Monoclinic Ba2SnO4 from first principles

Ba2SnO4 was derived from Ba2SiO4 (P21/m) by replacing Si by Sn.

How was it computed?
HSE06: hybrid DFT, gave the structure
r2SCAN: meta-GGA DFT, relaxed for itself
MACE-MPA-0: machine-learned potential, relaxed for itself

Computing times, on virtual CPUs of a shared Intel Xeon server
Method | k-points | One run
HSE06 | 3×3×2 | 1.8 min on 1 CPU
r2SCAN | 5×5×4 | 2.3 min on 1 CPU
MACE-MPA-0 | n/a | under 1 s on 1 CPU
One run is the wall time to compute the 14-atom cell from scratch, at fixed geometry with those k-points, plus any analysis of its bands, orbitals and charges, which differs between methods. Semilocal runs correct the energies, forces and stresses of HSE06 for a coarse k-mesh, and a single run's time leaves them out.

A machine-learned potential finds that this structure, once disturbed, distorts and gains at least 39 meV per atom. The HSE06 k-mesh is coarse, which can put its gap about 0.05 eV off.

What does the calculation predict?
Property | HSE06 | r2SCAN | MACE-MPA-0
Band gap (eV) | 4.43 | 3.41 | n/a
Formation energy (eV/atom) | −2.233 | −2.403 | −2.330
Volume per atom (Å³) | 20.48 | 20.24 | 20.98
Harmonic-mean electron mass (m_e) | n/a | 0.476 | n/a

In HSE06 the gap is direct.

What has been measured?
A sample of this composition has been made, with a cell that fits I4/mmm (Kennedy, 1997).

What is known of its stability?
At 0 K, HSE06 finds it unstable, with imaginary vibration at the zone centre (down to 31i cm⁻¹).

Where are the atoms?
data_Ba2SnO4
_symmetry_space_group_name_H-M 'P21/m'
_symmetry_Int_Tables_number 11
_cell_length_a 6.339
_cell_length_b 6.533
_cell_length_c 7.383
_cell_angle_alpha 90
_cell_angle_beta 110.29
_cell_angle_gamma 90
loop_
_atom_site_label
_atom_site_fract_x
_atom_site_fract_y
_atom_site_fract_z
O1 0.48 0.25 0.6598
O2 0.461 0.25 0.0785
O3 0.0588 0.0241 0.7472
Sn1 0.2763 0.25 0.8054
Ba1 0.1629 0.75 0.0164
Ba2 0.7189 0.25 0.4388

Ba has 6 O at 2.58 to 2.98 Å; Sn has 4 O at 1.95 to 1.96 Å.